Relaxed structures: Fe3As2O8

Biaxial strain was applied to Fe3As2O8 in the (001) plane. Positive strain is tensile. The atoms and the rest of the lattice relaxed, so that the only stress is the imposed one.

Fe3As2O8 (P-1), -2% biaxial strain in the (001) plane, spin-polarized, relaxed in HSE06:
{"group": "P-1", "cell": {"a": 5.103, "b": 5.295, "c": 6.847, "alpha": 72.26, "beta": 87.47, "gamma": 68.29}, "sites": [["As", "2i", 0.3643, 0.3593, 0.7797], ["Fe", "1a", 0, 0, 0], ["Fe", "2i", 0.2727, 0.2302, 0.3178], ["O", "2i", 0.1336, 0.6889, 0.6651], ["O", "2i", 0.2416, 0.2137, 0.0025], ["O", "2i", 0.3209, 0.6257, 0.1702], ["O", "2i", 0.4028, 0.1527, 0.6269]]}

Fe3As2O8 (P-1), -2% biaxial strain in the (001) plane, spin-polarized, relaxed in PBEsol:
{"group": "P-1", "cell": {"a": 5.111, "b": 5.147, "c": 6.736, "alpha": 71.3, "beta": 88.91, "gamma": 69.19}, "sites": [["As", "2i", 0.3612, 0.3778, 0.7804], ["Fe", "1a", 0, 0, 0], ["Fe", "2i", 0.2727, 0.2104, 0.321], ["O", "2i", 0.1223, 0.7238, 0.6648], ["O", "2i", 0.2463, 0.2049, 0.0094], ["O", "2i", 0.319, 0.6037, 0.1668], ["O", "2i", 0.4061, 0.1725, 0.6157]]}

Fe3As2O8 (P-1), -2% biaxial strain in the (001) plane, spin-polarized, relaxed in r2SCAN:
{"group": "P-1", "cell": {"a": 5.088, "b": 5.223, "c": 6.793, "alpha": 71.05, "beta": 87.44, "gamma": 69.1}, "sites": [["As", "2i", 0.366, 0.3664, 0.7763], ["Fe", "1a", 0, 0, 0], ["Fe", "2i", 0.2643, 0.2192, 0.3215], ["O", "2i", 0.137, 0.7017, 0.6531], ["O", "2i", 0.2395, 0.2161, 0.0038], ["O", "2i", 0.3181, 0.6182, 0.1695], ["O", "2i", 0.4044, 0.1544, 0.6254]]}

Fe3As2O8 (P-1), -1% biaxial strain in the (001) plane, spin-polarized, relaxed in HSE06:
{"group": "P-1", "cell": {"a": 5.154, "b": 5.35, "c": 6.813, "alpha": 71.77, "beta": 87.81, "gamma": 68.3}, "sites": [["As", "2i", 0.3644, 0.358, 0.7785], ["Fe", "1a", 0, 0, 0], ["Fe", "2i", 0.2718, 0.2321, 0.3156], ["O", "2i", 0.1309, 0.6839, 0.6615], ["O", "2i", 0.2403, 0.2114, 0.0014], ["O", "2i", 0.3256, 0.6251, 0.1673], ["O", "2i", 0.408, 0.1522, 0.6262]]}

Fe3As2O8 (P-1), -1% biaxial strain in the (001) plane, spin-polarized, relaxed in PBEsol:
{"group": "P-1", "cell": {"a": 5.163, "b": 5.201, "c": 6.701, "alpha": 70.9, "beta": 89.3, "gamma": 69.2}, "sites": [["As", "2i", 0.3625, 0.3748, 0.7788], ["Fe", "1a", 0, 0, 0], ["Fe", "2i", 0.2703, 0.2141, 0.3187], ["O", "2i", 0.1202, 0.7155, 0.6588], ["O", "2i", 0.2448, 0.2034, 0.008], ["O", "2i", 0.3224, 0.6042, 0.164], ["O", "2i", 0.4119, 0.1692, 0.6152]]}

Fe3As2O8 (P-1), -1% biaxial strain in the (001) plane, spin-polarized, relaxed in r2SCAN:
{"group": "P-1", "cell": {"a": 5.139, "b": 5.277, "c": 6.753, "alpha": 70.73, "beta": 87.96, "gamma": 69.11}, "sites": [["As", "2i", 0.3659, 0.3654, 0.7752], ["Fe", "1a", 0, 0, 0], ["Fe", "2i", 0.2634, 0.2215, 0.3187], ["O", "2i", 0.1335, 0.6967, 0.6501], ["O", "2i", 0.2386, 0.2138, 0.0023], ["O", "2i", 0.3227, 0.6175, 0.166], ["O", "2i", 0.4098, 0.1544, 0.6242]]}

Fe3As2O8 (P-1), +1% biaxial strain in the (001) plane, spin-polarized, relaxed in HSE06:
{"group": "P-1", "cell": {"a": 5.257, "b": 5.461, "c": 6.743, "alpha": 70.91, "beta": 88.44, "gamma": 68.31}, "sites": [["As", "2i", 0.3643, 0.3555, 0.7762], ["Fe", "1a", 0, 0, 0], ["Fe", "2i", 0.2696, 0.2354, 0.3119], ["O", "2i", 0.1259, 0.6743, 0.6554], ["O", "2i", 0.2382, 0.2072, 0.9994], ["O", "2i", 0.3337, 0.6253, 0.1628], ["O", "2i", 0.4167, 0.1517, 0.6245]]}

Fe3As2O8 (P-1), +1% biaxial strain in the (001) plane, spin-polarized, relaxed in PBEsol:
{"group": "P-1", "cell": {"a": 5.267, "b": 5.308, "c": 6.625, "alpha": 109.59, "beta": 90.26, "gamma": 110.77}, "sites": [["As", "2i", 0.3641, 0.6292, 0.776], ["Fe", "1a", 0, 0, 0], ["Fe", "2i", 0.2666, 0.7793, 0.3132], ["O", "2i", 0.1148, 0.2983, 0.651], ["O", "2i", 0.2432, 0.8003, 0.0048], ["O", "2i", 0.3285, 0.3946, 0.1589], ["O", "2i", 0.4223, 0.8336, 0.6129]]}

Fe3As2O8 (P-1), +1% biaxial strain in the (001) plane, spin-polarized, relaxed in r2SCAN:
{"group": "P-1", "cell": {"a": 5.241, "b": 5.386, "c": 6.679, "alpha": 69.97, "beta": 88.74, "gamma": 69.13}, "sites": [["As", "2i", 0.3659, 0.3635, 0.7727], ["Fe", "1a", 0, 0, 0], ["Fe", "2i", 0.2617, 0.2254, 0.3145], ["O", "2i", 0.1278, 0.6878, 0.6448], ["O", "2i", 0.2366, 0.2096, 0.9997], ["O", "2i", 0.3304, 0.6178, 0.1611], ["O", "2i", 0.4187, 0.1551, 0.6218]]}

Fe3As2O8 (P-1), +2% biaxial strain in the (001) plane, spin-polarized, relaxed in HSE06:
{"group": "P-1", "cell": {"a": 5.309, "b": 5.515, "c": 6.707, "alpha": 70.54, "beta": 88.74, "gamma": 68.32}, "sites": [["As", "2i", 0.3643, 0.3544, 0.7752], ["Fe", "1a", 0, 0, 0], ["Fe", "2i", 0.2682, 0.2369, 0.3102], ["O", "2i", 0.1238, 0.6699, 0.6529], ["O", "2i", 0.2373, 0.2053, 0.9985], ["O", "2i", 0.3373, 0.626, 0.1609], ["O", "2i", 0.4205, 0.1519, 0.6235]]}

Fe3As2O8 (P-1), +2% biaxial strain in the (001) plane, spin-polarized, relaxed in PBEsol:
{"group": "P-1", "cell": {"a": 5.319, "b": 5.361, "c": 6.585, "alpha": 109.8, "beta": 90.66, "gamma": 110.76}, "sites": [["As", "2i", 0.3646, 0.631, 0.7748], ["Fe", "1a", 0, 0, 0], ["Fe", "2i", 0.2649, 0.7762, 0.311], ["O", "2i", 0.1123, 0.3045, 0.648], ["O", "2i", 0.2425, 0.802, 0.0036], ["O", "2i", 0.3311, 0.3935, 0.1571], ["O", "2i", 0.4261, 0.8348, 0.6119]]}

Fe3As2O8 (P-1), +2% biaxial strain in the (001) plane, spin-polarized, relaxed in r2SCAN:
{"group": "P-1", "cell": {"a": 5.293, "b": 5.44, "c": 6.64, "alpha": 69.63, "beta": 89.1, "gamma": 69.14}, "sites": [["As", "2i", 0.3657, 0.3627, 0.7716], ["Fe", "1a", 0, 0, 0], ["Fe", "2i", 0.2607, 0.2273, 0.3125], ["O", "2i", 0.1251, 0.6837, 0.6425], ["O", "2i", 0.2357, 0.2077, 0.9986], ["O", "2i", 0.3339, 0.6184, 0.1592], ["O", "2i", 0.4222, 0.1557, 0.6205]]}

Fe3As2O8 (P-1), +2% biaxial strain in the (001) plane, other dimensions held, spin-polarized, relaxed in HSE06:
{"group": "P-1", "cell": {"a": 5.311, "b": 5.516, "c": 6.793, "alpha": 70.91, "beta": 88.16, "gamma": 68.36}, "sites": [["As", "2i", 0.364, 0.3507, 0.7769], ["Fe", "1a", 0, 0, 0], ["Fe", "2i", 0.2708, 0.2375, 0.3113], ["O", "2i", 0.1235, 0.6633, 0.6576], ["O", "2i", 0.2378, 0.2037, 0.9993], ["O", "2i", 0.3386, 0.6261, 0.1639], ["O", "2i", 0.4193, 0.1478, 0.6259]]}

Fe3As2O8 (P-1), +2% biaxial strain in the (001) plane, other dimensions held, spin-polarized, relaxed in PBEsol:
{"group": "P-1", "cell": {"a": 5.321, "b": 5.361, "c": 6.678, "alpha": 70.29, "beta": 89.86, "gamma": 69.27}, "sites": [["As", "2i", 0.363, 0.364, 0.7765], ["Fe", "1a", 0, 0, 0], ["Fe", "2i", 0.2686, 0.2267, 0.3127], ["O", "2i", 0.111, 0.6877, 0.6519], ["O", "2i", 0.2428, 0.1961, 0.0066], ["O", "2i", 0.3343, 0.6062, 0.1612], ["O", "2i", 0.4234, 0.1595, 0.6152]]}

Fe3As2O8 (P-1), +2% biaxial strain in the (001) plane, other dimensions held, spin-polarized, relaxed in r2SCAN:
{"group": "P-1", "cell": {"a": 5.296, "b": 5.44, "c": 6.73, "alpha": 69.95, "beta": 88.39, "gamma": 69.17}, "sites": [["As", "2i", 0.3652, 0.3588, 0.7734], ["Fe", "1a", 0, 0, 0], ["Fe", "2i", 0.2636, 0.2284, 0.3138], ["O", "2i", 0.125, 0.6769, 0.6478], ["O", "2i", 0.2362, 0.2061, 0], ["O", "2i", 0.3354, 0.6188, 0.1624], ["O", "2i", 0.4206, 0.1515, 0.6231]]}
